Crystal record: Ba3PtCrO6 (C2/c)

The starting structure is that of Sr3CuPtO6 (C2/c), with Cu replaced by Cr, and Sr replaced by Ba.

VASP relaxed the atoms and the lattice in PBE+U, with PBE PAW potentials (O, Cr_pv, Ba_sv_GW, Pt), a 520 eV cutoff, Gaussian smearing of 0.05 eV, U = 3.7 eV on Cr d and 3×3×3 k-points along the computed cell's own vectors. r2SCAN was run once at that geometry, with no U, from the same starting spins. Its potential for Cr has the 3p shell in the core. The spins are collinear and spin–orbit coupling is left out, so no moment has an orbital part. An atom's moment is the part within a sphere round it, so the atoms' moments needn't add up to the cell's. In a test, such moments on V to Ni lay typically 0.2 to 0.4 μB from measured ordered moments. In a test, a search of spin orders like the one below ended with antiparallel spins for three in four known antiferromagnets, and with parallel ones for seven in eight ferromagnets.

Computing times, on virtual CPUs of a shared Intel Xeon server
Method | k-points | Work | Runs | Total CPU time
PBE+U (VASP) | 3×3×3 | 1 cell of 22 atoms, relaxed | 7 | 2.2 h
r2SCAN (VASP) | 3×3×3 | 1 cell of 22 atoms, fixed geometry | 1 | 56 min
A total includes any relaxation, mostly from another method's geometry, and further runs for band edges, spin states, other properties or references, whose cells and meshes can differ.

The PBE+U formation energy is against the pure elements, each relaxed by the same method but with no U on Cr. It includes the fitted corrections of Wang et al. (2021) that the Materials Project uses: −0.687 eV for each O and −1.999 eV for each Cr. In a test on known compounds, such values lay typically 0.05 eV per atom from measured enthalpies, and over 0.18 in one case of ten. It doesn't show whether the crystal is stable against other compounds.

The crystal is monoclinic (C2/c). Its 22-atom cell in JSON:
{"lattice_angstrom": [[4.9043, -5.133, -0.0856], [4.9043, 5.133, -0.0856], [-0.2624, 0.0, 7.0734]], "species": ["O", "O", "O", "O", "O", "O", "O", "O", "O", "O", "O", "O", "Cr", "Cr", "Ba", "Ba", "Ba", "Ba", "Ba", "Ba", "Pt", "Pt"], "fractional": [[0.6086, 0.2719, 0.467], [0.7281, 0.3914, 0.033], [0.3914, 0.7281, 0.533], [0.2719, 0.6086, 0.967], [0.2266, 0.0639, 0.4209], [0.9361, 0.7734, 0.0791], [0.7734, 0.9361, 0.5791], [0.0639, 0.2266, 0.9209], [0.4774, 0.1018, 0.7765], [0.8982, 0.5226, 0.7235], [0.1018, 0.4774, 0.2765], [0.5226, 0.8982, 0.2235], [0.2902, 0.7098, 0.25], [0.7098, 0.2902, 0.75], [0.8988, 0.1012, 0.25], [0.1012, 0.8988, 0.75], [0.6084, 0.757, 0.8802], [0.243, 0.3916, 0.6198], [0.3916, 0.243, 0.1198], [0.757, 0.6084, 0.3802], [0.5, 0.0, 0.5], [0.0, 0.5, 0.0]]}

Spin moments in μB, in the same order of atoms:
PBE+U: 0.02 0.02 −0.02 −0.02 0.01 0.01 −0.01 −0.01 0.02 0.02 −0.02 −0.02 3.67 −3.67 0.00 0.00 0.00 0.00 0.00 0.00 0.00 0.00
r2SCAN: 0.01 0.01 −0.01 −0.01 0.02 0.02 −0.02 −0.02 0.01 0.01 −0.01 −0.01 3.62 −3.62 0.00 0.00 −0.01 −0.01 0.01 0.01 0.00 0.00

Net spin moment of the 22-atom cell: PBE+U gives 0.00 μB, r2SCAN gives 0.00 μB
Formation energy: PBE+U gives −2.393 eV/atom
Volume: PBE+U gives 16.18 Å³ per atom

In PBE+U the state given has antiparallel spins that cancel, and a gap at the computed k-points. Its spins started with sizes of 4 μB on Cr. The crystal was first relaxed from a start with parallel spins, and one other pattern of signs was then tried at that geometry. That lay 2 meV per atom of Cr below the first state, so it was relaxed in its turn and is the one given. The first had parallel spins, with a net moment of 8.00 μB for this cell. So small a difference leaves the true order open. The relaxation kept the symmetry of the atoms and their starting spins. Any distortions of under 0.02 Å were then averaged out.